Crystal record: Ti4Fe3RuAl8 (P-43m)

This crystal was modelled from TiRuAl2 (F-43m) by replacing 75% of the Ru by Fe in an ordered pattern.

Structure relaxed by HSE06 in the program VASP. Also run on that structure: SCAN (VASP). Relaxed separately: r2SCAN (VASP) and the machine-learned potential MACE-MPA-0+D3(BJ).

Computing times, on virtual CPUs of a shared Intel Xeon server
Method | k-points | One run
HSE06 (VASP) | 3×3×3 | 6.3 min on 12 CPUs
r2SCAN (VASP) | 4×4×4 | 2.9 min on 1 CPU
SCAN (VASP) | 4×4×4 | 4.4 min on 1 CPU
ωB97X (VASP) | 2×2×2 | 8.9 min on 2 CPUs
MACE-MPA-0+D3(BJ) | n/a | under 1 s on 1 CPU
One run is the wall time to compute the 16-atom cell from scratch, at fixed geometry with those k-points, plus any analysis of its bands, orbitals and charges, which differs between methods. Semilocal runs correct the energies, forces and stresses of HSE06 (VASP) for a coarse k-mesh, and a single run's time leaves them out.

The properties listed below are for a state with no moment on Fe. The HSE06 k-mesh is coarse, which can put its gap about 0.05 eV off.

Cubic, P-43m (No. 215), with a = 5.981 Å
Al 4e (0.248, 0.248, 0.752), 3c (0, 1/2, 1/2), 1a (0, 0, 0)
Ti 4e (0.245, 0.245, 0.245)
Fe 3d (0, 0, 1/2)
Ru 1b (1/2, 1/2, 1/2)

Property | HSE06 | r2SCAN | MACE-MPA-0+D3(BJ) | SCAN
Band gap (eV) | 0.75 | 0.49 | n/a | 0.45
Formation energy (eV/atom) | −0.235 | −0.379 | −0.393 | n/a
Volume per atom (Å³) | 13.37 | 13.56 | 13.57 | n/a
Bulk modulus (GPa) | n/a | n/a | 188 | n/a
Harmonic-mean electron mass (m_e) | n/a | 3.810 | n/a | 3.723
Harmonic-mean hole mass (m_e) | n/a | 0.76 | n/a | 0.73

ωB97X typically makes a semiconductor's gap 4.2 eV too wide. The hybrid ωB97X in the program VASP disagrees on the band gap, giving 4.49 eV.

At 0 K, MACE-MPA-0+D3(BJ) finds no imaginary vibration at the zone centre.